Magnetic moments of TmNi9Si2 (I41/amd)

The starting structure is that of EuNi9Si2 (I41/amd), with Eu replaced by Tm.

Method
VASP relaxed the atoms and the lattice in PBE, with PBE PAW potentials (Si, Ni_pv, Tm_3), a 520 eV cutoff, Gaussian smearing of 0.1 eV and 5×5×5 k-points along the computed cell's own vectors. The spins are collinear and spin–orbit coupling is left out, so no moment has an orbital part. An atom's moment is the part within a sphere round it, so the atoms' moments needn't add up to the cell's.

Computing times, on virtual CPUs of a shared server
Method | k-points | Work | Runs | Total CPU time
PBE (VASP) | 5×5×5 | 1 cell of 24 atoms, relaxed | 2 | 1.7 h
A total includes any relaxation, mostly from another method's geometry, and further runs for band edges, spin states, other properties or references, whose cells and meshes can differ.

The 4f electrons of Tm are frozen in the core, as in Tm³⁺, so no computed moment includes theirs. By Hund's rules the free ion has 7 μB, from spin and orbit together, and a crystal's field can lower that. The PBE formation energy is against the pure elements, each relaxed by the same method, and has no fitted corrections. In a test on known compounds, such values lay typically 0.05 eV per atom from measured enthalpies, and over 0.18 in one case of ten. It doesn't show whether the crystal is stable against other compounds.

Structure
The crystal is tetragonal, I41/amd (No. 141, origin choice 1), with a = 9.731 Å, c = 6.130 Å. These and the sites are of the conventional cell, and the computed one has 24 atoms.

Element | Site | Position | Spin moment in PBE, without the 4f electrons of Tm (μB)
Si | 8c | 0, 1/4, 0.1250 | 0.00
Ni | 4a | 0, 0, 0 | 0.00
Ni | 32i | 0.2023, 0.1235, 0.1907 | 0.00
Tm | 4b | 0, 0, 1/2 | 0.00

Results
Property | Method and value
Net spin moment of the 24-atom cell, without the 4f electrons of Tm | PBE gives 0.00 μB
Formation energy | PBE gives −0.485 eV/atom
Volume | PBE gives 12.09 Å³ per atom

In PBE the state given has no atom with a moment of 0.1 μB or more, and no gap or one of under 0.1 eV. Its spins started with sizes of 1.5 μB on Ni. The crystal was relaxed from a start with parallel spins. No antiparallel start was tried, and one might keep its moments. The relaxation kept the symmetry of the atoms and their starting spins. Any distortions of under 0.02 Å were then averaged out.